Relaxed structures: Ba4AsBr5

In Ba4AsBr5, a fraction x of the Br atoms was replaced by Cl. Every composition used one cell of 10 atoms with 5 of these sites, and the atoms and the lattice relaxed.

Ba4AsBr5 (Immm), relaxed in HSE06 (our DFT code):
{"group": "Immm", "cell": {"a": 4.924, "b": 8.927, "c": 18.616}, "sites": [["As", "2c", 0, 0, 0.5], ["Ba", "4g", 0, 0.2577, 0], ["Ba", "4i", 0, 0, 0.3198], ["Br", "2b", 0, 0.5, 0.5], ["Br", "8l", 0, 0.2561, 0.1734]]}

Ba4AsBr5 (Immm), relaxed in AM05 (SIESTA):
{"group": "Immm", "cell": {"a": 4.892, "b": 8.871, "c": 18.463}, "sites": [["As", "2c", 0, 0, 0.5], ["Ba", "4g", 0, 0.257, 0], ["Ba", "4i", 0, 0, 0.3193], ["Br", "2b", 0, 0.5, 0.5], ["Br", "8l", 0, 0.2552, 0.1738]]}

Ba4AsBr4Cl (Immm), relaxed in PBEsol (our DFT code):
{"group": "Immm", "cell": {"a": 4.772, "b": 8.596, "c": 18.406}, "sites": [["As", "2c", 0, 0, 0.5], ["Ba", "4g", 0, 0.2472, 0], ["Ba", "4i", 0, 0, 0.3195], ["Br", "8l", 0, 0.2456, 0.173], ["Cl", "2b", 0, 0.5, 0.5]]}

Ba4AsBr4Cl (Immm), relaxed in r2SCAN (our DFT code):
{"group": "Immm", "cell": {"a": 4.839, "b": 8.72, "c": 18.735}, "sites": [["As", "2c", 0, 0, 0.5], ["Ba", "4g", 0, 0.2482, 0], ["Ba", "4i", 0, 0, 0.3203], ["Br", "8l", 0, 0.2446, 0.1725], ["Cl", "2b", 0, 0.5, 0.5]]}

Ba4AsBr2Cl3 (Imm2), relaxed in PBEsol (our DFT code):
{"group": "Imm2", "cell": {"a": 4.75, "b": 17.987, "c": 8.595}, "sites": [["As", "2b", 0, 0.5, 0.9989], ["Ba", "2a", 0, 0, 0.2467], ["Ba", "2a", 0, 0, 0.751], ["Ba", "4d", 0, 0.3172, 0.9924], ["Br", "4d", 0, 0.1758, 0.7479], ["Cl", "2b", 0, 0.5, 0.4988], ["Cl", "4d", 0, 0.171, 0.262]]}

Ba4AsBr2Cl3 (Imm2), relaxed in r2SCAN (our DFT code):
{"group": "Imm2", "cell": {"a": 4.817, "b": 18.303, "c": 8.704}, "sites": [["As", "2b", 0, 0.5, 0.0016], ["Ba", "2a", 0, 0, 0.2504], ["Ba", "2a", 0, 0, 0.753], ["Ba", "4d", 0, 0.3179, 0.0074], ["Br", "4d", 0, 0.1754, 0.2498], ["Cl", "2b", 0, 0.5, 0.5017], ["Cl", "4d", 0, 0.1707, 0.7394]]}

Ba4AsBr2Cl3 (Imm2), relaxed in AM05 (SIESTA):
{"group": "Imm2", "cell": {"a": 4.781, "b": 18.179, "c": 8.703}, "sites": [["As", "2b", 0, 0.5, 0.0013], ["Ba", "2a", 0, 0, 0.2506], ["Ba", "2a", 0, 0, 0.7525], ["Ba", "4d", 0, 0.3182, 0.0077], ["Br", "4d", 0, 0.1755, 0.252], ["Cl", "2b", 0, 0.5, 0.5013], ["Cl", "4d", 0, 0.1708, 0.7375]]}

Ba4AsBrCl4 (Cm), relaxed in PBEsol (our DFT code):
{"group": "Cm", "cell": {"a": 19.252, "b": 4.755, "c": 8.523, "beta": 113.7}, "sites": [["As", "2a", 0.4984, 0, 0.4992], ["Ba", "2a", 0.0076, 0, 0.2557], ["Ba", "2a", 0.1845, 0.5, 0.689], ["Ba", "2a", 0.3117, 0, 0.3144], ["Ba", "2a", 0.4949, 0.5, 0.7487], ["Br", "2a", 0.3274, 0.5, 0.0717], ["Cl", "2a", 0.005, 0.5, 0.0053], ["Cl", "2a", 0.1699, 0, 0.9116], ["Cl", "2a", 0.1782, 0, 0.4485], ["Cl", "2a", 0.3224, 0.5, 0.5561]]}

Ba4AsBrCl4 (Cm), relaxed in r2SCAN (our DFT code):
{"group": "Cm", "cell": {"a": 19.555, "b": 4.82, "c": 8.632, "beta": 113.47}, "sites": [["As", "2a", 0.4984, 0, 0.4997], ["Ba", "2a", 0.0077, 0, 0.2571], ["Ba", "2a", 0.1837, 0.5, 0.6884], ["Ba", "2a", 0.3126, 0, 0.3148], ["Ba", "2a", 0.4945, 0.5, 0.7481], ["Br", "2a", 0.328, 0.5, 0.0693], ["Cl", "2a", 0.0056, 0.5, 0.0062], ["Cl", "2a", 0.1692, 0, 0.9127], ["Cl", "2a", 0.1779, 0, 0.4464], ["Cl", "2a", 0.3224, 0.5, 0.5574]]}
